Relaxed structures: BaCu2O2

The amount of Re in BaCu2O2 was varied, by putting it in place of one Cu atom in cells of 20 and 10 atoms. In each cell the atoms and the lattice relaxed.

Re substituting for Cu in BaCu2O2 (I41/amd), 12.5% Re, relaxed in HSE06:
20
Lattice="2.9655 2.9657 -5.0995 2.9648 2.7447 4.9737 5.9219 -5.7033 0.1229" pbc="T T T"
Ba 5.841 0.099 -4.953
Cu 2.964 1.511 -3.809
Cu 8.877 -1.201 -3.487
Ba 5.85 2.892 -2.603
Ba 6.01 -2.779 -2.542
O 8.855 -2.78 -2.529
O 5.856 -0.107 -2.339
Cu 1.482 0.029 -1.26
Cu 7.408 0.032 -1.261
Cu 4.449 -0.019 -1.128
O 8.96 0.171 -0.183
O 2.893 0.158 -0.118
O 5.96 2.844 0.007
Ba 3.043 2.876 -0.041
O 5.896 -2.888 0.179
Cu 5.938 1.265 0.965
Re 5.925 -1.451 1.289
O 5.954 -0.013 2.399
O 3.035 2.644 2.572
Cu 7.401 -2.882 3.706

Re substituting for Cu in BaCu2O2 (I41/amd), 12.5% Re, relaxed in PBEsol:
20
Lattice="2.8874 2.8795 -5.0136 2.9482 2.7608 4.9813 5.797 -5.6001 0.1025" pbc="T T T"
Ba 5.693 0.093 -4.891
Cu 2.89 1.46 -3.747
Cu 8.675 -1.051 -3.19
O 8.67 -2.759 -2.477
Ba 5.74 2.812 -2.519
O 5.728 -0.106 -2.289
Cu 1.446 0.02 -1.241
Cu 7.263 0.04 -1.205
Cu 4.394 -0.019 -1.016
O 2.811 0.15 -0.074
O 8.797 0.186 -0.122
Ba 2.988 2.868 0.006
O 5.856 2.839 0.066
O 5.725 -2.849 0.199
Cu 5.85 1.131 0.779
Re 5.819 -1.4 1.301
O 5.913 0.05 2.404
Ba 8.833 -0.013 2.48
O 3.03 2.651 2.574
Cu 7.244 -2.781 3.619

Re substituting for Cu in BaCu2O2 (I41/amd), 12.5% Re, relaxed in r2SCAN:
20
Lattice="2.9276 2.9237 -5.0709 2.9676 2.7621 5.0022 5.8675 -5.6577 0.1142" pbc="T T T"
Ba 5.771 0.1 -4.942
Cu 2.929 1.486 -3.789
Cu 8.789 -1.074 -3.267
Ba 5.807 2.857 -2.56
Ba 5.955 -2.787 -2.522
O 8.78 -2.771 -2.516
O 5.8 -0.087 -2.303
Cu 1.465 0.024 -1.253
Cu 7.347 0.038 -1.231
Cu 4.435 -0.012 -1.057
O 8.893 0.163 -0.159
O 2.853 0.128 -0.099
Ba 3.019 2.876 -0.016
O 5.913 2.847 0.055
O 5.799 -2.877 0.203
Cu 5.904 1.149 0.806
Re 5.883 -1.424 1.305
O 5.966 0.029 2.407
O 3.045 2.682 2.595
Cu 7.33 -2.836 3.667

Re substituting for Cu in BaCu2O2 (I41/amd), 25% Re, relaxed in HSE06:
10
Lattice="6.0282 0 0 0 5.4614 -0.2447 3.014 -2.9445 5.5674" pbc="T T T"
Ba 2.991 2.714 -0.118
Re 6.005 3.717 1.152
Cu 6.005 1.482 2.118
Ba 2.991 -0.109 2.448
O 6.005 -0.381 2.64
O 2.991 2.61 2.892
Cu 4.5 2.584 3.957
Cu 7.51 2.584 3.957
O 2.991 0.195 5.083
O 6.005 2.589 5.064

Re substituting for Cu in BaCu2O2 (I41/amd), 25% Re, relaxed in PBEsol:
10
Lattice="5.9282 0 0.0001 0.0001 5.4904 -0.1755 2.964 -2.898 5.3708" pbc="T T T"
Ba 2.941 2.747 -0.034
Re 5.905 3.639 1.305
Cu 5.905 1.396 2.094
Ba 2.941 -0.079 2.369
O 5.905 -0.402 2.656
O 2.941 2.722 2.751
Cu 4.478 2.678 3.747
Cu 7.333 2.678 3.747
O 5.905 2.676 4.926
O 2.941 0.371 4.978

Re substituting for Cu in BaCu2O2 (I41/amd), 25% Re, relaxed in r2SCAN:
10
Lattice="5.9889 0 0 0 5.4777 -0.2093 2.9944 -2.9202 5.5006" pbc="T T T"
Ba 2.971 2.73 -0.084
Re 5.966 3.662 1.245
Cu 5.966 1.448 2.146
Ba 2.971 -0.082 2.423
O 5.966 -0.393 2.658
O 2.971 2.691 2.85
Cu 4.5 2.629 3.867
Cu 7.432 2.629 3.867
O 5.966 2.614 5.009
O 2.971 0.293 5.064
